Relaxed structures: Hf3BC2

Hydrostatic pressure was applied to Hf3BC2. The atoms and the lattice relaxed at each pressure.

Hf3BC2 (I4/mmm), at 4 GPa, relaxed in PBE (VASP):
{"group": "I4/mmm", "cell": {"a": 3.31, "c": 13.998}, "sites": [["B", "2b", 0, 0, 0.5], ["C", "4e", 0, 0, 0.1682], ["Hf", "2a", 0, 0, 0], ["Hf", "4e", 0, 0, 0.3303]]}

Hf3BC2 (I4/mmm), at 8 GPa, relaxed in PBE (VASP):
{"group": "I4/mmm", "cell": {"a": 3.291, "c": 13.922}, "sites": [["B", "2b", 0, 0, 0.5], ["C", "4e", 0, 0, 0.1681], ["Hf", "2a", 0, 0, 0], ["Hf", "4e", 0, 0, 0.3304]]}

Hf3BC2 (I4/mmm), at 12 GPa, relaxed in PBE (VASP):
{"group": "I4/mmm", "cell": {"a": 3.273, "c": 13.85}, "sites": [["B", "2b", 0, 0, 0.5], ["C", "4e", 0, 0, 0.168], ["Hf", "2a", 0, 0, 0], ["Hf", "4e", 0, 0, 0.3305]]}

Hf3BC2 (I4/mmm), at 16 GPa, relaxed in PBE (VASP):
{"group": "I4/mmm", "cell": {"a": 3.257, "c": 13.783}, "sites": [["B", "2b", 0, 0, 0.5], ["C", "4e", 0, 0, 0.1679], ["Hf", "2a", 0, 0, 0], ["Hf", "4e", 0, 0, 0.3305]]}
